Computed properties of In8N7P (Cm)

This crystal was modelled from In8N7As (Cm; itself made from InN by substitution) by replacing As by P.

How was it computed?
The geometry is from PBE (420 eV cutoff) under symmetry constraints. Values from the machine-learned potential SevenNet-l3i5 and r2SCAN follow a separate relaxation.

Computing times, on virtual CPUs of a shared Intel Xeon (Granite Rapids) server
Method | k-points | One run
PBE | 8×5×8 | 2.9 min on 4 CPUs
r2SCAN | 8×5×8 | 3 min on 4 CPUs
HSE06 | 5×3×5 | 6.1 min on 8 CPUs
SevenNet-l3i5 | n/a | under 1 s on 1 CPU
One run is the wall time to compute the 16-atom cell from scratch, at fixed geometry with those k-points, plus any analysis of its bands, orbitals and charges, which differs between methods.

The formation energy's elemental references include orthorhombic P.

Where are the atoms?
The crystal is monoclinic (Cm). Its primitive cell in extended XYZ format, in Å:
16
Lattice="0 -3.6396 0 -6.3472 0 -0.0026 -3.1567 1.8198 -11.8959" pbc="T T T"
N -5.239 -1.82 -5.161
N -4.232 0 -2.214
N -2.17 0 -5.08
N -1.037 -1.82 -2.314
N -8.477 0 -11.323
N -5.235 -1.82 -11.274
N -4.229 0 -8.221
P -7.376 -1.82 -8.115
In -5.244 -1.82 -2.948
In -4.215 0 -0.02
In -2.15 0 -2.904
In -1.06 -1.82 -0.124
In -8.635 0 -9.154
In -7.407 -1.82 -5.611
In -5.112 -1.82 -9.057
In -4.221 0 -5.959

What does the calculation predict?
Property | PBE | SevenNet-l3i5 | r2SCAN
Formation energy (eV/atom) | 0.145 | 0.080 | −0.054
Volume per atom (Å³) | 17.17 | 17.17 | 16.67
Bulk modulus (GPa) | n/a | 113 | n/a

It has no band gap in PBE. The tight-binding model GFN1-xTB disagrees on the volume per atom, giving 18.50 Å³.

What is known of its stability?
At 0 K, SevenNet-l3i5 finds no imaginary vibration in a supercell of 64 atoms. In PBE it is unstable against its elements.